Relaxed structures: RuAl2

In RuAl2, one Ru atom in 8 was replaced by Co, Rh or Re. All runs used one cell of 24 atoms, in which the atoms and the lattice relaxed.

Co substituting for Ru in RuAl2 (Fddd), 1 in 8, spin-polarized, relaxed in PBE:
{"group": "I222", "cell": {"a": 8.032, "b": 8.823, "c": 9.454}, "sites": [["Al", "4e", 0.1737, 0, 0], ["Al", "4f", 0.1703, 0, 0.5], ["Al", "8k", 0.0773, 0.2529, 0.3761], ["Al", "8k", 0.0799, 0.2492, 0.8754], ["Al", "8k", 0.1705, 0.4983, 0.7504], ["Co", "2b", 0, 0.5, 0.5], ["Ru", "2d", 0, 0.5, 0], ["Ru", "4i", 0, 0, 0.2507], ["Ru", "8k", 0.2497, 0.2503, 0.1255]]}

Rh substituting for Ru in RuAl2 (Fddd), 1 in 8, relaxed in PBE:
{"group": "I222", "cell": {"a": 8.06, "b": 8.853, "c": 9.482}, "sites": [["Al", "4e", 0.17, 0, 0], ["Al", "4f", 0.1704, 0, 0.5], ["Al", "8k", 0.079, 0.2492, 0.3748], ["Al", "8k", 0.0793, 0.2499, 0.8753], ["Al", "8k", 0.1719, 0.4993, 0.7521], ["Rh", "2b", 0, 0.5, 0.5], ["Ru", "2d", 0, 0.5, 0], ["Ru", "4i", 0, 0, 0.25], ["Ru", "8k", 0.2499, 0.2501, 0.6263]]}

Re substituting for Ru in RuAl2 (Fddd), 1 in 8, relaxed in PBE:
{"group": "I222", "cell": {"a": 8.068, "b": 8.892, "c": 9.45}, "sites": [["Al", "4e", 0.171, 0, 0], ["Al", "4f", 0.1725, 0, 0.5], ["Al", "8k", 0.0787, 0.249, 0.3738], ["Al", "8k", 0.0788, 0.2504, 0.8748], ["Al", "8k", 0.1705, 0.4985, 0.2517], ["Re", "2b", 0, 0.5, 0.5], ["Ru", "2d", 0, 0.5, 0], ["Ru", "4i", 0, 0, 0.2499], ["Ru", "8k", 0.2488, 0.2506, 0.123]]}
